Ca4ZnO5 (R-3m)

This crystal was built from Mg4ZnO5 (R-3m; itself made from MgO by substitution) by replacing Mg by Ca.

We optimised the atoms and lattice with plane-wave PBEsol in VASP, keeping the symmetry. For comparison we relaxed it with the machine-learned potential SevenNet-l3i5.

Computing times, on virtual CPUs of a shared server
Method | k-points | One run
PBEsol (VASP) | 10×10×10 | 3.1 min on 4 CPUs
SevenNet-l3i5 | n/a | 1 s on 1 CPU
One run is the wall time to compute the 10-atom cell from scratch, at fixed geometry with those k-points, plus any analysis of its bands, orbitals and charges, which differs between methods.

The crystal is trigonal (R-3m). Its primitive cell in POSCAR format:
Ca4ZnO5
1.0
-3.321 0 0
1.6605 -2.8761 0
1.6605 0.9587 13.3263
O Ca Zn
5 4 1
Direct
0 0 0
0.1941 0.597 0.7911
0.3903 0.1952 0.5855
0.6097 0.8048 0.4145
0.8059 0.403 0.2089
0.403 0.7015 0.1045
0.597 0.2985 0.8955
0.791 0.8955 0.6865
0.209 0.1045 0.3135
0 0.5 0.5

Ca has 6 O at 2.34 to 2.37 Å; Zn has 6 O at 2.23 Å.

Property | PBEsol | SevenNet-l3i5
Band gap (eV) | 3.24 | n/a
Formation energy (eV/atom) | −2.707 | −2.602
Volume per atom (Å³) | 12.73 | 13.28
Bulk modulus (GPa) | n/a | 111
Harmonic-mean electron mass (m_e) | 0.545 | n/a
Harmonic-mean hole mass (m_e) | 0.92 | n/a

In PBEsol the gap is indirect; the valence edge is mainly O p; the conduction edge is mainly Zn s, O s and O p.

At 0 K, SevenNet-l3i5 finds no imaginary vibration in a supercell of 40 atoms.